Monoclinic Mg2VAlO5 from first principles

The starting structure is that of Ca2MnGaO5 (Cc), with Mn replaced by V, Ca replaced by Mg, and Ga replaced by Al.

VASP relaxed the atoms and the lattice in PBE+U, with PBE PAW potentials (O, Mg, Al, V_pv), a 520 eV cutoff, Gaussian smearing of 0.05 eV, U = 3.25 eV on V d and 5×5×5 k-points along the computed cell's own vectors. r2SCAN was run once at that geometry, with no U, from the same starting spins. The spins are collinear and spin–orbit coupling is left out, so no moment has an orbital part. An atom's moment is the part within a sphere round it, so the atoms' moments needn't add up to the cell's. In a test, such moments on V to Ni lay typically 0.2 to 0.4 μB from measured ordered moments. In a test, a search of spin orders like the one below ended with antiparallel spins for three in four known antiferromagnets, and with parallel ones for seven in eight ferromagnets.

Computing times, on virtual CPUs of a shared server
Method | k-points | Work | Runs | Total CPU time
PBE+U (VASP) | 5×5×5 | 1 cell of 18 atoms, relaxed | 3 | 97 min
r2SCAN (VASP) | 5×5×5 | 1 cell of 18 atoms, fixed geometry | 1 | 69 min
A total includes any relaxation, mostly from another method's geometry, and further runs for band edges, spin states, other properties or references, whose cells and meshes can differ.

The PBE+U formation energy is against the pure elements, each relaxed by the same method but with no U on V. It includes the fitted corrections of Wang et al. (2021) that the Materials Project uses: −0.687 eV for each O and −1.700 eV for each V. In a test on known compounds, such values lay typically 0.05 eV per atom from measured enthalpies, and over 0.18 in one case of ten. It doesn't show whether the crystal is stable against other compounds.

Property | Method and value
Net spin moment of the 18-atom cell | PBE+U gives 4.00 μB, r2SCAN gives 4.00 μB
Formation energy | PBE+U gives −2.951 eV/atom
Volume | PBE+U gives 10.86 Å³ per atom

In PBE+U the state given has parallel spins, and a gap at the computed k-points. Its spins started with sizes of 3 μB on V. The crystal was first relaxed from a start with parallel spins, and one other pattern of signs was then tried at that geometry. The first state is the one given. The other had antiparallel spins that cancel, and lay 3 meV per atom of V above it. So small a difference leaves the true order open. The relaxation kept the symmetry of the atoms and their starting spins. Any distortions of under 0.02 Å were then averaged out.

The crystal is monoclinic (Cc). Its 18-atom cell in extended XYZ format, in Å:
18
Lattice="7.2553 -2.7478 -0.1268 7.2553 2.7478 -0.1268 -1.7408 0 4.935" pbc="T T T"
O 6.634 2.048 1.686
O 5.764 -2.048 4.154
O 4.508 0.862 3.505
O 8.013 -0.852 1.89
O 5.378 -0.862 1.038
O 7.142 0.852 4.357
O 1.889 0.387 3.997
O 9.972 0.438 3.307
O 10.842 -0.438 0.839
O 2.759 -0.387 1.529
Mg 8.567 1.046 1.634
Mg 4.24 -1.072 2.836
Mg 7.697 -1.046 4.102
Mg 5.11 1.072 0.368
Al 6.005 1.783 3.408
Al 6.876 -1.783 0.941
V 3.603 -1.373 0.022
V 2.733 1.373 2.489

Spin moments in μB, in the same order of atoms:
PBE+U: 0.00 0.00 0.00 0.00 0.00 0.00 −0.01 −0.01 −0.01 −0.01 0.00 0.00 0.00 0.00 0.00 0.00 1.88 1.88
r2SCAN: 0.00 0.00 0.01 0.01 0.01 0.01 −0.02 −0.01 −0.01 −0.02 0.00 0.00 0.00 0.00 0.00 0.00 1.85 1.85